Relaxed structures: Mg2AuAg

The crystal structure of Mg2AuAg was changed from Fm-3m to I-4m2, P4/mmm or I4/mmm. The composition was held, and the atoms and the lattice relaxed within each structure's symmetry.

Mg2AuAg (Fm-3m), started as Fm-3m, relaxed in OFR2 (VASP):
{"group": "Fm-3m", "cell": {"a": 6.508}, "sites": [["Ag", "4a", 0, 0, 0], ["Au", "4b", 0, 0, 0.5], ["Mg", "8c", 0.25, 0.25, 0.25]]}

Mg2AuAg (Fm-3m), started as Fm-3m, relaxed in LAK (VASP):
{"group": "Fm-3m", "cell": {"a": 6.654}, "sites": [["Ag", "4a", 0, 0, 0], ["Au", "4b", 0, 0, 0.5], ["Mg", "8c", 0.25, 0.25, 0.25]]}

Mg2AuAg (I-4m2), relaxed in PBEsol (our DFT code):
{"group": "I-4m2", "cell": {"a": 3.981, "c": 8.748}, "sites": [["Ag", "2b", 0, 0, 0.5], ["Au", "2d", 0, 0.5, 0.75], ["Mg", "2a", 0, 0, 0], ["Mg", "2c", 0, 0.5, 0.25]]}

Mg2AuAg (I-4m2), relaxed in OFR2 (VASP):
{"group": "I-4m2", "cell": {"a": 3.968, "c": 8.73}, "sites": [["Ag", "2b", 0, 0, 0.5], ["Au", "2d", 0, 0.5, 0.75], ["Mg", "2a", 0, 0, 0], ["Mg", "2c", 0, 0.5, 0.25]]}

Mg2AuAg (I-4m2), relaxed in LAK (VASP):
{"group": "I-4m2", "cell": {"a": 4.043, "c": 9.053}, "sites": [["Ag", "2b", 0, 0, 0.5], ["Au", "2d", 0, 0.5, 0.75], ["Mg", "2a", 0, 0, 0], ["Mg", "2c", 0, 0.5, 0.25]]}

Mg2AuAg (P4/mmm), relaxed in r2SCAN (our DFT code):
{"group": "P4/mmm", "cell": {"a": 4.581, "c": 3.371}, "sites": [["Ag", "1a", 0, 0, 0], ["Au", "1c", 0.5, 0.5, 0], ["Mg", "2e", 0, 0.5, 0.5]]}

Mg2AuAg (P4/mmm), relaxed in PBEsol (our DFT code):
{"group": "P4/mmm", "cell": {"a": 4.558, "c": 3.355}, "sites": [["Ag", "1a", 0, 0, 0], ["Au", "1c", 0.5, 0.5, 0], ["Mg", "2e", 0, 0.5, 0.5]]}

Mg2AuAg (P4/mmm), relaxed in OFR2 (VASP):
{"group": "P4/mmm", "cell": {"a": 4.542, "c": 3.347}, "sites": [["Ag", "1a", 0, 0, 0], ["Au", "1c", 0.5, 0.5, 0], ["Mg", "2e", 0, 0.5, 0.5]]}

Mg2AuAg (P4/mmm), relaxed in LAK (VASP):
{"group": "P4/mmm", "cell": {"a": 4.641, "c": 3.437}, "sites": [["Ag", "1a", 0, 0, 0], ["Au", "1c", 0.5, 0.5, 0], ["Mg", "2e", 0, 0.5, 0.5]]}
